MoVSi2 (Cmmm)

MoVSi2 was derived from TiVSi2 (Pmm2; itself made from TiSi by substitution) by replacing Ti by Mo.

How was it computed?
GPAW relaxed the cell in PBE, with GPAW's PBE PAW data sets, plane waves to 550 eV, Gaussian smearing of 0.1 eV. That geometry also served for LAK (VASP). A copy was also relaxed with the machine-learned potential PET-OMat-S.

Computing times, on virtual CPUs of a shared server
Method | k-points | One run
PBE (GPAW) | 14×14×5 | 84 s on 2 CPUs
LAK (VASP) | 14×14×5 | not given
PET-OMat-S | n/a | under 1 s on 1 CPU
One run is the wall time to compute the 4-atom cell from scratch, at fixed geometry with those k-points, plus any analysis of its bands, orbitals and charges, which differs between methods.

A machine-learned potential finds that this structure, once disturbed, distorts and gains at least 104 meV per atom. The density of states is a broadened average over interpolated bands, and can be 20% or more from the value at the Fermi level itself. The Fermi velocity is from interpolated bands, which at times puts it 10 to 20% too low.

Where are the atoms?
The crystal is orthorhombic (Cmmm). Its primitive cell in JSON:
{"lattice_angstrom": [[1.6452, 0.0, -2.2203], [1.6452, 0.0, 2.2203], [0.0, -7.5819, 0.0]], "species": ["Si", "Si", "Mo", "V"], "fractional": [[0.4492, 0.5508, 0.2572], [0.4492, 0.5508, 0.7428], [0.9492, 0.0508, 0.0], [0.9492, 0.0508, 0.5]]}

What does the calculation predict?
Formation energy (eV/atom): PBE gives −0.161, PET-OMat-S gives −0.163
Volume per atom (Å³): PBE gives 13.85, PET-OMat-S gives 13.74
Density of states at E_F (states/eV per atom): PBE gives 0.76, LAK gives 0.68
Mean Fermi velocity (10⁵ m/s): PBE gives 4.7, LAK gives 5.3

It has no band gap in PBE, and the states at the Fermi level are mainly V d and Mo d.

What is known of its stability?
At 0 K, PET-OMat-S finds it unstable, with imaginary vibration at the zone centre (down to 132i cm⁻¹).